Computed properties of W4TiC5 (Amm2)

This crystal was built from W4MoC5 (Amm2; itself made from WC by substitution) by replacing Mo by Ti.

Method
The DFT code relaxed the cell in r2SCAN, with the DFT code's soft PAW datasets, plane waves to 500 eV, Gaussian smearing of 0.1 eV. A copy was also relaxed with the hybrid HSE06.

Computing times, on virtual CPUs of a shared Intel Xeon server
Method | k-points | One run
r2SCAN | 10×6×6 | 2 min on 1 CPU
r2SCAN+SOC | 10×6×6 | 2.9 min on 2 CPUs
HSE06 | 10×6×6 | 1.7 min on 6 CPUs
HSEsol | 10×6×6 | 1.7 min on 6 CPUs
PBEsol+DMFT (w2dynamics) | 12×8×8 | not given
One run is the wall time to compute the 10-atom cell from scratch, at fixed geometry with those k-points, plus any analysis of its bands, orbitals and charges, which differs between methods. DMFT's k-points and times are for primitive cells, which can have fewer atoms, and one run covers its bands and all the iterations of its loop.

The formation energy's elemental references include diamond-cubic C. The resistivity is only the part that phonons cause in a perfect, ordered crystal, by the Boltzmann equation with harmonic phonons and no thermal expansion. In tests, half of 74 compounds measured 1.1 to 2 times r2SCAN's value, or 1.2 to 2.1 times PBEsol's, in part from their defects. A quarter measured more, carbides often several times as much, and a few about a third less than was computed. Spin-orbit coupling is left out, and can matter with W: in tests with Ta, W, Re, Ir and Pt, leaving it out put the resistivity 4 to 36% low. With a mean free path under about 3 nm a real metal's resistivity begins to saturate. That is left out, and may be why PBEsol puts titanium's and vanadium's about 25% high. Vanadium's is 60% high in r2SCAN, which makes its coupling too strong. The mean over directions is the inverse of the mean conductivity, and is near a polycrystal's value. HSE06 tends to make a metal's bands too wide and its moments too large, so a GGA is often nearer to measurement.

Structure
The crystal is orthorhombic, Amm2 (No. 38), with a = 2.817 Å, b = 14.679 Å, c = 5.062 Å. Its sites are C 4e (1/2, 0.3004, 0.432), 4e (1/2, 0.1022, 0.430), 2b (1/2, 0, 0.945); Ti 2a (0, 0, 0.601); W 4d (0, 0.1004, 0.102), 4d (0, 0.3000, 0.097).

Properties
Property | Method and value
Formation energy (eV/atom) | r2SCAN gives −0.191, HSE06 gives −0.142
Volume per atom (Å³) | r2SCAN gives 10.47, HSE06 gives 10.33
Resistivity from phonons at 300 K (mean over directions), in μΩ cm | r2SCAN gives 66.8

It has no band gap in r2SCAN, and the states at the Fermi level are mainly W d and Ti d. It has none in HSE06 or HSEsol either. Dynamical mean-field theory (PBEsol+DMFT in w2dynamics; U = 3.7 eV and J = 0.57 eV on Ti d) describes the paramagnet at 600 K. Such results depend on U and J. The paramagnet is a Fermi liquid. It has a mass enhancement of 1.0 and no large unscreened d moment.

Stability
At 0 K, r2SCAN finds no imaginary vibration in a supercell of 200 atoms.